Relaxed structures: ZrTiTa12W2

A uniaxial stress strained ZrTiTa12W2 along [110]. Positive strain is tensile. The atoms and the rest of the lattice relaxed, so that the only stress is the imposed one.

ZrTiTa12W2 (Fm-3), +1% uniaxial strain along [110], relaxed in r2SCAN (VASP):
{"group": "C2/m", "cell": {"a": 10.563, "b": 10.511, "c": 7.414, "beta": 134.56}, "sites": [["Ta", "4i", 0.1173, 0.5, 0.7473], ["Ta", "4i", 0.1319, 0, 0.7477], ["Ta", "8j", 0.1258, 0.2571, 0.9988], ["Ta", "8j", 0.2423, 0.3736, 0.4855], ["Ti", "2b", 0, 0.5, 0], ["W", "4h", 0, 0.2496, 0.5], ["Zr", "2a", 0, 0, 0]]}

ZrTiTa12W2 (Fm-3), +1% uniaxial strain along [110], relaxed in PBEsol (GPAW):
{"group": "C2/m", "cell": {"a": 10.487, "b": 10.435, "c": 7.359, "beta": 134.56}, "sites": [["Ta", "4i", 0.1174, 0.5, 0.7473], ["Ta", "4i", 0.1316, 0, 0.7477], ["Ta", "8j", 0.1258, 0.257, 0.9987], ["Ta", "8j", 0.2426, 0.3736, 0.4859], ["Ti", "2b", 0, 0.5, 0], ["W", "4h", 0, 0.2496, 0.5], ["Zr", "2a", 0, 0, 0]]}

ZrTiTa12W2 (Fm-3), +2% uniaxial strain along [110], relaxed in r2SCAN (VASP):
{"group": "C2/m", "cell": {"a": 10.586, "b": 10.487, "c": 7.376, "beta": 134.11}, "sites": [["Ta", "4i", 0.118, 0.5, 0.7473], ["Ta", "4i", 0.1329, 0, 0.748], ["Ta", "8j", 0.1254, 0.2571, 0.9977], ["Ta", "8j", 0.2417, 0.3736, 0.4851], ["Ti", "2b", 0, 0.5, 0], ["W", "4h", 0, 0.2491, 0.5], ["Zr", "2a", 0, 0, 0]]}

ZrTiTa12W2 (Fm-3), +2% uniaxial strain along [110], relaxed in PBEsol (GPAW):
{"group": "C2/m", "cell": {"a": 10.512, "b": 10.409, "c": 7.321, "beta": 134.13}, "sites": [["Ta", "4i", 0.118, 0.5, 0.7473], ["Ta", "4i", 0.1324, 0, 0.7481], ["Ta", "8j", 0.1252, 0.2569, 0.9975], ["Ta", "8j", 0.2422, 0.3736, 0.4857], ["Ti", "2b", 0, 0.5, 0], ["W", "4h", 0, 0.2491, 0.5], ["Zr", "2a", 0, 0, 0]]}

ZrTiTa12W2 (Fm-3), +3% uniaxial strain along [110], relaxed in r2SCAN (VASP):
{"group": "C2/m", "cell": {"a": 10.609, "b": 10.467, "c": 7.336, "beta": 133.66}, "sites": [["Ta", "4i", 0.1188, 0.5, 0.7473], ["Ta", "4i", 0.1339, 0, 0.7483], ["Ta", "8j", 0.1249, 0.2571, 0.9966], ["Ta", "8j", 0.241, 0.3736, 0.4847], ["Ti", "2b", 0, 0.5, 0], ["W", "4h", 0, 0.2487, 0.5], ["Zr", "2a", 0, 0, 0]]}

ZrTiTa12W2 (Fm-3), +3% uniaxial strain along [110], relaxed in PBEsol (GPAW):
{"group": "C2/m", "cell": {"a": 10.535, "b": 10.391, "c": 7.279, "beta": 133.67}, "sites": [["Ta", "4i", 0.1187, 0.5, 0.7473], ["Ta", "4i", 0.1332, 0, 0.7483], ["Ta", "8j", 0.1249, 0.2569, 0.9965], ["Ta", "8j", 0.2416, 0.3736, 0.4853], ["Ti", "2b", 0, 0.5, 0], ["W", "4h", 0, 0.2487, 0.5], ["Zr", "2a", 0, 0, 0]]}

ZrTiTa12W2 (Fm-3), +3% uniaxial strain along [110], other dimensions held, relaxed in r2SCAN (VASP):
{"group": "C2/m", "cell": {"a": 10.697, "b": 10.538, "c": 7.452, "beta": 134.15}, "sites": [["Ta", "4i", 0.1178, 0.5, 0.7475], ["Ta", "4i", 0.1335, 0, 0.7482], ["Ta", "8j", 0.1254, 0.2574, 0.9977], ["Ta", "8j", 0.2411, 0.3736, 0.4842], ["Ti", "2b", 0, 0.5, 0], ["W", "4h", 0, 0.2491, 0.5], ["Zr", "2a", 0, 0, 0]]}

ZrTiTa12W2 (Fm-3), +3% uniaxial strain along [110], other dimensions held, relaxed in PBEsol (GPAW):
{"group": "C2/m", "cell": {"a": 10.62, "b": 10.462, "c": 7.398, "beta": 134.15}, "sites": [["Ta", "4i", 0.1177, 0.5, 0.7474], ["Ta", "4i", 0.133, 0, 0.7482], ["Ta", "8j", 0.1254, 0.2573, 0.9976], ["Ta", "8j", 0.2415, 0.3736, 0.4847], ["Ti", "2b", 0, 0.5, 0], ["W", "4h", 0, 0.2491, 0.5], ["Zr", "2a", 0, 0, 0]]}
